Crystal record: TiSiO4 (Pnc2)

The starting structure is that of TiO2 (Pbcn), with half of the Ti replaced by Si in one ordered arrangement.

VASP relaxed the cell in PBE, with PBE PAW potentials (O, Si, Ti_sv), a 520 eV cutoff, Gaussian smearing of 0.02 eV. That geometry also served for the hybrid PBE0 (VASP). A copy was also relaxed with the machine-learned potential SevenNet-l3i5.

Computing times, on virtual CPUs of a shared server
Method | k-points | One run
PBE (VASP) | 6×6×5 | 3 min on 1 CPU
r2SCAN (VASP) | 6×6×5 | 5.8 min on 2 CPUs
PBE0 (VASP) | 3×4×3 | 5.8 min on 8 CPUs
SevenNet-l3i5 | n/a | 1.6 s on 1 CPU
One run is the wall time to compute the 12-atom cell from scratch, at fixed geometry with those k-points, plus any analysis of its bands, orbitals and charges, which differs between methods.

The PBE0 k-mesh misses a band edge, which was reached by a step of 0.16 eV along the PBE bands. A static permittivity above about 25 can be sensitive to the pseudopotential for Ti. Programs then differ by 10 to 40%, and two that agree can share an error.

data_TiSiO4
_symmetry_space_group_name_H-M 'Pnc2'
_symmetry_Int_Tables_number 30
_cell_length_a 4.76
_cell_length_b 4.405
_cell_length_c 5.224
_cell_angle_alpha 90
_cell_angle_beta 90
_cell_angle_gamma 90
loop_
_atom_site_label
_atom_site_fract_x
_atom_site_fract_y
_atom_site_fract_z
O1 0.69 0.2055 0.125
O2 0.1566 0.2588 0.3904
Si1 0 0 0.1547
Ti1 0.5 0 0.8145

Ti has 6 O at 1.87 to 2.07 Å; Si has 6 O at 1.74 to 1.89 Å.

At 0 K, PBE finds no imaginary vibration at the zone centre.

Property | Method and value
Band gap (eV) | PBE gives 2.20, PBE0 gives 4.63
Formation energy (eV/atom) | PBE gives −2.765, SevenNet-l3i5 gives −2.750
Volume per atom (Å³) | PBE gives 9.13, SevenNet-l3i5 gives 9.09
Mean static permittivity | PBE gives 29.3
Bulk modulus (GPa) | PBE gives 245, SevenNet-l3i5 gives 231
Harmonic-mean electron mass (m_e) | PBE gives 2.309

In PBE the gap is indirect; the valence edge is mainly O p; the conduction edge is mainly Ti d. The force field rigid-ion Morse disagrees on the volume per atom, giving 9.81 Å³.